Relaxed structures: Ge4SeTe3

Films of Ge4SeTe3 were cut with (010) or (110) faces. Each has the bulk's composition, and bare surfaces. Indices refer to the conventional cell of the ordered crystal (P2/c). The in-plane lattice was held at the bulk's, and all atoms relaxed.

Ge4SeTe3 (P2/c), relaxed in PBEsol (GPAW):
{"group": "P2/c", "cell": {"a": 7.114, "b": 8.266, "c": 7.127, "beta": 109.52}, "sites": [["Ge", "4g", 0.2542, 0.1347, 0.9922], ["Ge", "4g", 0.2627, 0.3525, 0.5136], ["Se", "2f", 0.5, 0.1277, 0.75], ["Te", "2e", 0, 0.1225, 0.25], ["Te", "2e", 0, 0.377, 0.75], ["Te", "2f", 0.5, 0.3776, 0.25]]}

The (010) surface of Ge4SeTe3 (P2/c), 16.5 Å film, relaxed in r2SCAN (VASP):
32
Lattice="7.2347 -0.0446 0 -2.4562 6.7879 0 0 0 27.5104" pbc="T T F"
Te 4.198 3.36 6.008
Te 1.809 -0.011 6.052
Ge -0.569 1.801 6.443
Ge 1.73 4.964 6.443
Ge 2.965 1.692 7.881
Ge -1.804 5.073 7.881
Se 0.581 3.383 8.111
Te 5.426 -0.033 8.222
Te 1.809 -0.011 10.442
Se 4.198 3.36 10.606
Ge 6.592 1.658 10.764
Ge 1.804 5.063 10.764
Ge 3.056 1.765 12.269
Ge 5.339 4.956 12.269
Te 5.426 -0.033 12.614
Te 0.581 3.383 12.66
Te 1.809 -0.011 14.896
Te 4.198 3.36 14.85
Ge -0.561 1.787 15.241
Ge 1.722 4.978 15.241
Ge 2.975 1.68 16.746
Ge -1.814 5.085 16.746
Se 0.581 3.383 16.904
Te 5.426 -0.033 17.069
Te 1.809 -0.011 19.289
Se 4.198 3.36 19.399
Ge 6.582 1.67 19.629
Ge 1.814 5.051 19.629
Ge 3.048 1.779 21.067
Ge 5.348 4.942 21.067
Te 5.426 -0.033 21.458
Te 0.581 3.383 21.502

The (010) surface of Ge4SeTe3 (P2/c), 16.5 Å film, relaxed in PBEsol (GPAW):
32
Lattice="7.129 0.0016 0 -2.3774 6.705 0 0 0 27.5104" pbc="T T F"
Te 4.158 3.354 6.346
Te 1.782 0 6.4
Ge -0.517 1.807 6.798
Ge 1.704 4.898 6.798
Ge 2.932 1.715 8.25
Ge -1.745 4.991 8.25
Te 5.347 0.001 8.524
Se 0.594 3.353 8.554
Te 1.782 0 10.558
Se 4.158 3.354 10.648
Ge 6.482 1.704 10.839
Ge 1.834 5.003 10.839
Ge 3.024 1.752 12.391
Ge 5.292 4.956 12.391
Te 5.347 0.001 12.756
Te 0.594 3.353 12.76
Te 1.782 0 14.754
Te 4.158 3.354 14.75
Ge -0.54 1.751 15.119
Ge 1.727 4.955 15.119
Ge 2.918 1.703 16.671
Ge -1.731 5.003 16.671
Se 0.594 3.353 16.863
Te 5.347 0.001 16.952
Te 1.782 0 18.986
Se 4.158 3.354 18.956
Ge 6.497 1.716 19.26
Ge 1.819 4.992 19.26
Ge 3.048 1.808 20.713
Ge 5.268 4.899 20.713
Te 5.347 0.001 21.111
Te 0.594 3.353 21.165

The (110) surface of Ge4SeTe3 (P2/c), 10.4 Å film, relaxed in r2SCAN (VASP) (doubtful: the cells may differ in a second way, such as a distortion that only some of them made, so their differences needn't come from the stated change):
32
Lattice="7.2348 -0.0281 0 -2.4562 11.0132 0 0 0 22.2577" pbc="T T F"
Te -0.535 6.76 6.406
Ge 5.547 4.235 6.611
Se 4.192 1.208 6.66
Ge 0.72 9.874 6.74
Te 3.083 5.035 7.541
Te -1.789 10.575 7.678
Ge 2.172 2.359 7.772
Ge 4.529 7.852 7.826
Ge 5.31 0.94 8.931
Ge 0.438 6.497 8.945
Te -0.624 3.504 9.069
Te 1.786 8.998 9.152
Ge 4.363 4.827 10.053
Se 5.419 7.21 10.119
Ge -0.565 10.262 10.204
Te 2.985 1.821 10.364
Te 6.648 0.235 11.893
Ge 0.508 2.835 12.054
Se 1.758 5.859 12.139
Ge 2.814 8.242 12.204
Te 5.391 4.071 13.106
Te 0.566 9.593 13.188
Ge 4.323 1.116 13.327
Ge -0.496 6.6 13.313
Ge 2.648 5.217 14.431
Ge -2.23 10.738 14.485
Te 1.731 2.523 14.579
Te 4.094 8.034 14.716
Ge 6.457 3.195 15.518
Se 5.441 0.847 15.598
Ge 1.63 8.834 15.647
Te 0.477 6.337 15.851

The (110) surface of Ge4SeTe3 (P2/c), 10.4 Å film, relaxed in PBEsol (GPAW) (doubtful: the cells may differ in a second way, such as a distortion that only some of them made, so their differences needn't come from the stated change):
32
Lattice="7.129 0.001 0 -2.3774 10.6422 0 0 0 22.2577" pbc="T T F"
Te -0.553 6.595 6.579
Se 4.085 1.303 6.727
Ge 5.344 4.099 6.828
Ge 0.674 9.538 6.798
Te 2.941 5.032 7.782
Te -1.785 10.324 7.755
Ge 2.026 2.274 7.945
Ge 4.42 7.576 8.067
Ge 5.24 0.872 8.973
Ge 0.467 6.203 9.096
Te -0.613 3.433 9.229
Te 1.812 8.748 9.186
Ge 4.117 4.558 10.34
Ge -0.653 9.745 10.306
Se 5.348 7.126 10.422
Te 2.967 1.806 10.5
Te 6.534 0.22 11.758
Se 1.775 5.542 11.836
Ge 3.006 8.11 11.918
Ge 0.647 2.922 11.952
Te 0.607 9.235 13.029
Te 5.311 3.92 13.072
Ge -0.473 6.464 13.162
Ge 4.26 1.154 13.284
Ge 2.703 5.092 14.19
Ge -2.032 10.394 14.312
Te 1.779 2.343 14.503
Te 4.182 7.636 14.476
Ge 1.779 8.57 15.43
Se 5.415 0.723 15.53
Ge -0.681 3.129 15.46
Te 0.547 6.072 15.678
